Relaxed structures: VAl4O7

In VAl4O7, one V atom in 4 was replaced by Ti, Nb or Ta. All runs used one cell of 48 atoms, in which the atoms and the lattice relaxed.

VAl4O7 (Cmcm), spin-polarized, relaxed in HISS:
{"group": "Cmcm", "cell": {"a": 12.743, "b": 7.181, "c": 5.963}, "sites": [["Al", "8e", 0.195, 0, 0], ["Al", "8g", 0.1128, 0.3405, 0.75], ["O", "4c", 0, 0.4752, 0.75], ["O", "8g", 0.2293, 0.4797, 0.75], ["O", "16h", 0.1171, 0.1977, 0.5139], ["V", "4c", 0, 0.2329, 0.25]]}

Ti substituting for V in VAl4O7 (Cmcm), 1 in 4, spin-polarized, relaxed in r2SCAN:
{"group": "Imm2", "cell": {"a": 11.995, "b": 12.766, "c": 7.175}, "sites": [["Al", "4d", 0, 0.1128, 0.0328], ["Al", "4d", 0, 0.3872, 0.5325], ["Al", "8e", 0.1247, 0.3069, 0.8748], ["Al", "8e", 0.125, 0.1944, 0.3753], ["Al", "8e", 0.2483, 0.113, 0.719], ["O", "2a", 0, 0, 0.8955], ["O", "2b", 0, 0.5, 0.3954], ["O", "4c", 0.2494, 0, 0.8553], ["O", "4d", 0, 0.2305, 0.8955], ["O", "4d", 0, 0.2706, 0.3922], ["O", "8e", 0.1183, 0.1163, 0.1761], ["O", "8e", 0.1192, 0.3828, 0.673], ["O", "8e", 0.1306, 0.1168, 0.5751], ["O", "8e", 0.1336, 0.3847, 0.0744], ["O", "8e", 0.2495, 0.2302, 0.8565], ["Ti", "2b", 0, 0.5, 0.0994], ["V", "2a", 0, 0, 0.6045], ["V", "4c", 0.2497, 0, 0.146]]}

Ti substituting for V in VAl4O7 (Cmcm), 1 in 4, spin-polarized, relaxed in PBEsol:
{"group": "Imm2", "cell": {"a": 11.98, "b": 12.746, "c": 7.135}, "sites": [["Al", "4d", 0, 0.1129, 0.7777], ["Al", "4d", 0, 0.3876, 0.2776], ["Al", "8e", 0.1246, 0.19, 0.1245], ["Al", "8e", 0.1251, 0.3087, 0.6251], ["Al", "8e", 0.2485, 0.3874, 0.9739], ["O", "2a", 0, 0, 0.6358], ["O", "2b", 0, 0.5, 0.136], ["O", "4c", 0.2498, 0, 0.6143], ["O", "4d", 0, 0.2313, 0.64], ["O", "4d", 0, 0.2678, 0.1437], ["O", "8e", 0.1191, 0.386, 0.4224], ["O", "8e", 0.12, 0.115, 0.9192], ["O", "8e", 0.1301, 0.3856, 0.8283], ["O", "8e", 0.1316, 0.1126, 0.3283], ["O", "8e", 0.2495, 0.2679, 0.1081], ["Ti", "2a", 0, 0, 0.3485], ["V", "2b", 0, 0.5, 0.8486], ["V", "4c", 0.2494, 0.5, 0.4025]]}

Ti substituting for V in VAl4O7 (Cmcm), 1 in 4, spin-polarized, relaxed in HSE06:
{"group": "Imm2", "cell": {"a": 11.991, "b": 12.764, "c": 7.22}, "sites": [["Al", "4d", 0, 0.1131, 0.7855], ["Al", "4d", 0, 0.3871, 0.2851], ["Al", "8e", 0.1249, 0.1941, 0.1249], ["Al", "8e", 0.125, 0.3053, 0.625], ["Al", "8e", 0.2485, 0.3869, 0.9658], ["O", "2a", 0, 0, 0.6507], ["O", "2b", 0, 0.5, 0.1493], ["O", "4c", 0.2496, 0.5, 0.1009], ["O", "4d", 0, 0.2291, 0.6441], ["O", "4d", 0, 0.2701, 0.1464], ["O", "8e", 0.1183, 0.3833, 0.4272], ["O", "8e", 0.1188, 0.1172, 0.9258], ["O", "8e", 0.1306, 0.3829, 0.8235], ["O", "8e", 0.1339, 0.1166, 0.3225], ["O", "8e", 0.2498, 0.2704, 0.1049], ["Ti", "2a", 0, 0, 0.356], ["V", "2b", 0, 0.5, 0.8587], ["V", "4c", 0.2498, 0.5, 0.3913]]}

Ti substituting for V in VAl4O7 (Cmcm), 1 in 4, spin-polarized, relaxed in HISS:
{"group": "Imm2", "cell": {"a": 11.949, "b": 12.736, "c": 7.204}, "sites": [["Al", "4d", 0, 0.1129, 0.0355], ["Al", "4d", 0, 0.3866, 0.5365], ["Al", "8e", 0.125, 0.1953, 0.3749], ["Al", "8e", 0.1251, 0.3049, 0.8749], ["Al", "8e", 0.2487, 0.1132, 0.7149], ["O", "2a", 0, 0, 0.901], ["O", "2b", 0, 0.5, 0.4038], ["O", "4c", 0.2498, 0, 0.8487], ["O", "4d", 0, 0.2294, 0.8963], ["O", "4d", 0, 0.2711, 0.3948], ["O", "8e", 0.118, 0.1171, 0.1778], ["O", "8e", 0.1185, 0.3823, 0.677], ["O", "8e", 0.1309, 0.1176, 0.5727], ["O", "8e", 0.1341, 0.3822, 0.0717], ["O", "8e", 0.25, 0.2292, 0.8544], ["Ti", "2b", 0, 0.5, 0.1091], ["V", "2a", 0, 0, 0.6092], ["V", "4c", 0.2499, 0, 0.1403]]}

Nb substituting for V in VAl4O7 (Cmcm), 1 in 4, spin-polarized, relaxed in r2SCAN:
{"group": "Imm2", "cell": {"a": 12.056, "b": 12.814, "c": 7.131}, "sites": [["Al", "4d", 0, 0.1126, 0.0337], ["Al", "4d", 0, 0.3877, 0.5287], ["Al", "8e", 0.1246, 0.3063, 0.8741], ["Al", "8e", 0.1251, 0.1949, 0.3758], ["Al", "8e", 0.2459, 0.113, 0.7215], ["Nb", "2b", 0, 0.5, 0.0787], ["O", "2a", 0, 0, 0.8962], ["O", "2b", 0, 0.5, 0.3895], ["O", "4c", 0.2476, 0, 0.8575], ["O", "4d", 0, 0.2307, 0.8972], ["O", "4d", 0, 0.2707, 0.3905], ["O", "8e", 0.118, 0.3838, 0.6727], ["O", "8e", 0.1183, 0.1158, 0.1768], ["O", "8e", 0.1285, 0.1178, 0.5776], ["O", "8e", 0.1387, 0.3828, 0.0742], ["O", "8e", 0.2493, 0.2306, 0.8571], ["V", "2a", 0, 0, 0.6039], ["V", "4c", 0.2498, 0, 0.1488]]}

Nb substituting for V in VAl4O7 (Cmcm), 1 in 4, spin-polarized, relaxed in PBEsol (doubtful):
{"group": "Imm2", "cell": {"a": 12.015, "b": 12.774, "c": 7.121}, "sites": [["Al", "4d", 0, 0.1124, 0.0296], ["Al", "4d", 0, 0.3877, 0.5248], ["Al", "8e", 0.1237, 0.3106, 0.8733], ["Al", "8e", 0.1254, 0.1921, 0.376], ["Al", "8e", 0.2462, 0.1131, 0.7267], ["Nb", "2b", 0, 0.5, 0.0777], ["O", "2a", 0, 0, 0.8881], ["O", "2b", 0, 0.5, 0.3815], ["O", "4c", 0.2487, 0, 0.8656], ["O", "4d", 0, 0.2319, 0.8948], ["O", "4d", 0, 0.2688, 0.3888], ["O", "8e", 0.119, 0.1135, 0.1744], ["O", "8e", 0.1204, 0.3848, 0.666], ["O", "8e", 0.1287, 0.1148, 0.5796], ["O", "8e", 0.1355, 0.3851, 0.0802], ["O", "8e", 0.2485, 0.2328, 0.8589], ["V", "2a", 0, 0, 0.6001], ["V", "4c", 0.2487, 0, 0.1527]]}

Nb substituting for V in VAl4O7 (Cmcm), 1 in 4, spin-polarized, relaxed in HSE06 (doubtful):
{"group": "Imm2", "cell": {"a": 12.045, "b": 12.798, "c": 7.183}, "sites": [["Al", "4d", 0, 0.1128, 0.0362], ["Al", "4d", 0, 0.3875, 0.5317], ["Al", "8e", 0.1248, 0.3057, 0.874], ["Al", "8e", 0.125, 0.1952, 0.3758], ["Al", "8e", 0.2463, 0.1131, 0.7184], ["Nb", "2b", 0, 0.5, 0.0844], ["O", "2a", 0, 0, 0.9002], ["O", "2b", 0, 0.5, 0.3942], ["O", "4c", 0.2478, 0, 0.8532], ["O", "4d", 0, 0.2303, 0.8982], ["O", "4d", 0, 0.271, 0.3925], ["O", "8e", 0.118, 0.3835, 0.6746], ["O", "8e", 0.1182, 0.1163, 0.1782], ["O", "8e", 0.1288, 0.118, 0.5759], ["O", "8e", 0.1383, 0.3821, 0.0727], ["O", "8e", 0.2495, 0.2301, 0.8556], ["V", "2a", 0, 0, 0.6088], ["V", "4c", 0.2496, 0, 0.1437]]}

Ta substituting for V in VAl4O7 (Cmcm), 1 in 4, spin-polarized, relaxed in r2SCAN:
{"group": "Imm2", "cell": {"a": 11.97, "b": 12.7, "c": 7.223}, "sites": [["Al", "4d", 0, 0.1135, 0.0346], ["Al", "4d", 0, 0.3874, 0.5301], ["Al", "8e", 0.1223, 0.3118, 0.8727], ["Al", "8e", 0.1256, 0.194, 0.3766], ["Al", "8e", 0.2466, 0.1144, 0.724], ["O", "2a", 0, 0, 0.8975], ["O", "2b", 0, 0.5, 0.3915], ["O", "4c", 0.2482, 0, 0.8567], ["O", "4d", 0, 0.2312, 0.8962], ["O", "4d", 0, 0.2699, 0.3911], ["O", "8e", 0.1181, 0.1161, 0.178], ["O", "8e", 0.1221, 0.3805, 0.6636], ["O", "8e", 0.1316, 0.116, 0.5752], ["O", "8e", 0.1328, 0.3843, 0.0816], ["O", "8e", 0.2472, 0.2326, 0.8582], ["Ta", "2b", 0, 0.5, 0.0779], ["V", "2a", 0, 0, 0.6073], ["V", "4c", 0.2483, 0, 0.1443]]}

Ta substituting for V in VAl4O7 (Cmcm), 1 in 4, spin-polarized, relaxed in PBEsol:
{"group": "Imm2", "cell": {"a": 11.939, "b": 12.652, "c": 7.198}, "sites": [["Al", "4d", 0, 0.1129, 0.7726], ["Al", "4d", 0, 0.3863, 0.2799], ["Al", "8e", 0.1215, 0.1827, 0.1211], ["Al", "8e", 0.1263, 0.3094, 0.6273], ["Al", "8e", 0.2464, 0.3854, 0.98], ["O", "2a", 0, 0, 0.6284], ["O", "2b", 0, 0.5, 0.1393], ["O", "4c", 0.25, 0, 0.6163], ["O", "4d", 0, 0.2328, 0.6381], ["O", "4d", 0, 0.2667, 0.1441], ["O", "8e", 0.1187, 0.3872, 0.426], ["O", "8e", 0.1235, 0.1174, 0.9055], ["O", "8e", 0.1307, 0.3867, 0.8293], ["O", "8e", 0.1309, 0.114, 0.3377], ["O", "8e", 0.246, 0.2646, 0.1097], ["Ta", "2a", 0, 0, 0.3285], ["V", "2b", 0, 0.5, 0.854], ["V", "4c", 0.2468, 0.5, 0.4008]]}

Ta substituting for V in VAl4O7 (Cmcm), 1 in 4, spin-polarized, relaxed in HSE06 (doubtful):
{"group": "Imm2", "cell": {"a": 11.964, "b": 12.699, "c": 7.262}, "sites": [["Al", "4d", 0, 0.1136, 0.0372], ["Al", "4d", 0, 0.3874, 0.5326], ["Al", "8e", 0.1226, 0.3108, 0.8727], ["Al", "8e", 0.1254, 0.1944, 0.3768], ["Al", "8e", 0.2467, 0.1143, 0.7213], ["O", "2a", 0, 0, 0.9015], ["O", "2b", 0, 0.5, 0.3955], ["O", "4c", 0.2479, 0, 0.8529], ["O", "4d", 0, 0.2309, 0.8979], ["O", "4d", 0, 0.2704, 0.3925], ["O", "8e", 0.1181, 0.1166, 0.1794], ["O", "8e", 0.1218, 0.3801, 0.6659], ["O", "8e", 0.1314, 0.1165, 0.5742], ["O", "8e", 0.133, 0.3843, 0.079], ["O", "8e", 0.2475, 0.2319, 0.8569], ["Ta", "2b", 0, 0.5, 0.0801], ["V", "2a", 0, 0, 0.6116], ["V", "4c", 0.2485, 0, 0.1402]]}

Ta substituting for V in VAl4O7 (Cmcm), 1 in 4, spin-polarized, relaxed in HISS:
{"group": "Imm2", "cell": {"a": 11.929, "b": 12.661, "c": 7.246}, "sites": [["Al", "4d", 0, 0.1137, 0.0376], ["Al", "4d", 0, 0.3872, 0.534], ["Al", "8e", 0.123, 0.3099, 0.8729], ["Al", "8e", 0.1253, 0.1949, 0.3766], ["Al", "8e", 0.2468, 0.1143, 0.7202], ["O", "2a", 0, 0, 0.9031], ["O", "2b", 0, 0.5, 0.3989], ["O", "4c", 0.2478, 0, 0.8509], ["O", "4d", 0, 0.2309, 0.8985], ["O", "4d", 0, 0.2707, 0.3931], ["O", "8e", 0.1179, 0.1171, 0.1798], ["O", "8e", 0.1215, 0.3796, 0.6672], ["O", "8e", 0.1316, 0.1172, 0.5736], ["O", "8e", 0.1335, 0.3839, 0.0778], ["O", "8e", 0.2478, 0.2314, 0.8565], ["Ta", "2b", 0, 0.5, 0.0806], ["V", "2a", 0, 0, 0.612], ["V", "4c", 0.2489, 0, 0.1392]]}
